Relaxed structures: VF4

In a sheet of VF4, one V atom in 4 was replaced by Sc, Mo or Sb. All runs used one cell of 20 atoms, in which the atoms and the in-plane lattice relaxed.

A sheet of VF4, spin-polarized, relaxed in LDA (GPAW):
20
Lattice="5.2265 4.7649 0 -5.2265 4.7649 0 0 0 16.2983" pbc="T T F"
F 0.171 0.678 6.588
F 0.171 5.442 6.588
F -2.443 6.47 6.588
F 2.784 6.47 6.588
F 1.004 3.245 7.606
F -1.609 3.903 7.606
F 3.618 3.903 7.606
F 1.004 8.01 7.606
V 0 0 8.149
V -2.613 2.382 8.149
V 2.613 2.382 8.149
V 0 4.765 8.149
F -1.004 1.52 8.692
F -3.618 5.627 8.692
F 1.609 5.627 8.692
F -1.004 6.285 8.692
F -2.784 3.06 9.71
F 2.443 3.06 9.71
F -0.171 4.087 9.71
F -0.171 8.852 9.71

Sc substituting for V in a sheet of VF4, 1 in 4, spin-polarized, relaxed in LDA (GPAW):
20
Lattice="5.4996 4.5437 0 -5.4993 4.5439 0 0 0 16.2983" pbc="T T F"
F 0.053 0.933 6.723
F -0.052 5.477 6.723
F -2.749 5.645 6.699
F 2.75 6.002 6.651
F 1.228 3.442 7.355
F -1.228 7.986 7.354
F -4.107 3.423 7.519
F -1.393 3.424 7.519
V 0 0 8.149
V -2.75 2.272 8.149
Sc 2.75 2.272 8.149
V 0 4.544 8.149
F 1.393 5.664 8.779
F 4.107 5.664 8.779
F 1.228 1.101 8.944
F -1.228 5.646 8.944
F -2.75 3.086 9.647
F 2.75 3.443 9.599
F 0.052 3.611 9.576
F -0.053 8.154 9.576

Mo substituting for V in a sheet of VF4, 1 in 4, spin-polarized, relaxed in LDA (GPAW):
20
Lattice="5.4891 4.5748 0 -5.4892 4.5746 0 0 0 16.2983" pbc="T T F"
F -2.745 5.896 6.642
F 0.061 0.95 6.707
F -0.062 5.525 6.707
F 2.745 5.969 6.679
F 1.361 3.457 7.421
F 4.128 3.456 7.421
F -4.105 3.444 7.484
F -1.384 3.444 7.484
V 0 0 8.149
V -2.745 2.287 8.149
Mo 2.745 2.287 8.149
V 0 4.575 8.149
F 1.384 5.705 8.815
F 4.105 5.705 8.815
F -4.129 5.693 8.877
F -1.361 5.693 8.877
F -2.745 3.18 9.619
F 0.062 3.624 9.591
F -0.061 8.199 9.591
F 2.745 3.254 9.656

Sb substituting for V in a sheet of VF4, 1 in 4, spin-polarized, relaxed in LDA (GPAW):
20
Lattice="5.5018 4.582 0 -5.5022 4.5815 0 0 0 16.2983" pbc="T T F"
F -2.751 5.819 6.609
F 0.098 0.994 6.741
F -0.098 5.576 6.741
F 2.75 5.992 6.673
F 1.361 3.468 7.321
F 4.14 3.468 7.321
F -4.112 3.455 7.493
F -1.391 3.456 7.492
V 0 0 8.149
V -2.751 2.291 8.149
Sb 2.751 2.291 8.149
V 0 4.582 8.149
F 1.391 5.708 8.806
F 4.111 5.708 8.806
F -4.141 5.695 8.978
F -1.362 5.695 8.978
F -2.751 3.172 9.625
F 0.098 3.588 9.557
F -0.098 8.17 9.557
F 2.751 3.345 9.689
